Crystal record: In4AsPO10 (P1)

In4AsPO10 was modelled from In2PO5 (P-1) by replacing 50% of the P by As in an ordered pattern.

The geometry is from PBE (our DFT code, 420 eV cutoff). Single-point runs followed with the hybrid HSE06 (our DFT code). Values from the machine-learned potential MACE-MPA-0 follow a separate relaxation.

Computing times, on virtual CPUs of a shared Intel Xeon (Granite Rapids) server
Method | k-points | One run
PBE (our DFT code) | 5×4×4 | 3.6 min on 1 CPU
mBJ (VASP) | 5×4×4 | not given
HSE06 (our DFT code) | 3×2×2 | 3.4 min on 1 CPU
MACE-MPA-0 | n/a | under 1 s on 1 CPU
One run is the wall time to compute the 16-atom cell from scratch, at fixed geometry with those k-points, plus any analysis of its bands, orbitals and charges, which differs between methods.

The HSE06 k-mesh misses a band edge, which was reached by a step of 0.08 eV along the PBE bands. The formation energy's elemental references include orthorhombic P.

The crystal is triclinic (P1). Its primitive cell in extended XYZ format, in Å:
16
Lattice="5.3655 0.0046 0.0056 -0.6448 6.4912 -0.0075 -2.2959 -2.3687 6.2154" pbc="T T T"
O 0.651 -0.223 3.919
O 1.779 4.29 2.458
O 3.604 0.739 2.707
O -1.355 3.447 3.449
O 0.754 1.501 1.773
O 1.782 2.714 4.448
O -0.83 5.481 1.286
O 3.269 -1.416 4.78
O -1.22 1.048 6.003
O 3.677 3.063 0.219
As -0.159 0.226 2.483
P 2.558 3.892 3.746
In 2.532 5.068 0.051
In -0.086 -0.949 6.13
In -0.134 3.46 1.665
In 2.575 0.677 4.589

Property | PBE | HSE06 | MACE-MPA-0
Band gap (eV) | 1.79 | 2.76 | n/a
Formation energy (eV/atom) | −1.595 | n/a | −1.777
Volume per atom (Å³) | 13.53 | n/a | 13.55
Bulk modulus (GPa) | 77 | n/a | 85

In PBE the gap is indirect; the valence edge is mainly O p, In p and In s. Local-orbital LDA in the program SIESTA disagrees on the volume per atom, giving 12.48 Å³.

At 0 K, PBE finds no imaginary vibration at the zone centre. Its PBE energy of mixing from In2PO5 and In2AsO5 in the P-1 structure is +4 meV/atom.